Relaxed structures: Mg2CdZn3O6

Biaxial strain was applied to Mg2CdZn3O6 in the (0001) plane. Positive strain is tensile. The atoms and the rest of the lattice relaxed, so that the only stress is the imposed one.

Mg2CdZn3O6 (P3m1), +1% biaxial strain in the (0001) plane, relaxed in PBE (VASP):
{"group": "P3m1", "cell": {"a": 3.374, "c": 16.024}, "sites": [["Cd", "1b", "1/3", "2/3", 0.0027], ["Mg", "1b", "1/3", "2/3", 0.3381], ["Mg", "1b", "1/3", "2/3", 0.6576], ["O", "1b", "1/3", "2/3", 0.1442], ["O", "1b", "1/3", "2/3", 0.4627], ["O", "1b", "1/3", "2/3", 0.7823], ["O", "1c", "2/3", "1/3", 0.3052], ["O", "1c", "2/3", "1/3", 0.6247], ["O", "1c", "2/3", "1/3", 0.9437], ["Zn", "1c", "2/3", "1/3", 0.1801], ["Zn", "1c", "2/3", "1/3", 0.4999], ["Zn", "1c", "2/3", "1/3", 0.8194]]}

Mg2CdZn3O6 (P3m1), +2% biaxial strain in the (0001) plane, relaxed in PBE (VASP):
{"group": "P3m1", "cell": {"a": 3.407, "c": 15.853}, "sites": [["Cd", "1b", "1/3", "2/3", 0.0016], ["Mg", "1b", "1/3", "2/3", 0.3374], ["Mg", "1b", "1/3", "2/3", 0.6567], ["O", "1b", "1/3", "2/3", 0.1453], ["O", "1b", "1/3", "2/3", 0.4636], ["O", "1b", "1/3", "2/3", 0.783], ["O", "1c", "2/3", "1/3", 0.3061], ["O", "1c", "2/3", "1/3", 0.6253], ["O", "1c", "2/3", "1/3", 0.9445], ["Zn", "1c", "2/3", "1/3", 0.1795], ["Zn", "1c", "2/3", "1/3", 0.499], ["Zn", "1c", "2/3", "1/3", 0.8185]]}

Mg2CdZn3O6 (P3m1), +3% biaxial strain in the (0001) plane, relaxed in PBE (VASP):
{"group": "P3m1", "cell": {"a": 3.441, "c": 15.663}, "sites": [["Cd", "1b", "1/3", "2/3", 0.0004], ["Mg", "1b", "1/3", "2/3", 0.3367], ["Mg", "1b", "1/3", "2/3", 0.6556], ["O", "1b", "1/3", "2/3", 0.1465], ["O", "1b", "1/3", "2/3", 0.4647], ["O", "1b", "1/3", "2/3", 0.7836], ["O", "1c", "2/3", "1/3", 0.3071], ["O", "1c", "2/3", "1/3", 0.626], ["O", "1c", "2/3", "1/3", 0.9454], ["Zn", "1c", "2/3", "1/3", 0.179], ["Zn", "1c", "2/3", "1/3", 0.4981], ["Zn", "1c", "2/3", "1/3", 0.8174]]}

Mg2CdZn3O6 (P3m1), +3% biaxial strain in the (0001) plane, other dimensions held, relaxed in PBE (VASP):
{"group": "P3m1", "cell": {"a": 3.441, "c": 16.183}, "sites": [["Cd", "1b", "1/3", "2/3", 0.0014], ["Mg", "1b", "1/3", "2/3", 0.3378], ["Mg", "1b", "1/3", "2/3", 0.6577], ["O", "1b", "1/3", "2/3", 0.144], ["O", "1b", "1/3", "2/3", 0.463], ["O", "1b", "1/3", "2/3", 0.7829], ["O", "1c", "2/3", "1/3", 0.305], ["O", "1c", "2/3", "1/3", 0.6248], ["O", "1c", "2/3", "1/3", 0.9446], ["Zn", "1c", "2/3", "1/3", 0.1798], ["Zn", "1c", "2/3", "1/3", 0.4999], ["Zn", "1c", "2/3", "1/3", 0.8198]]}
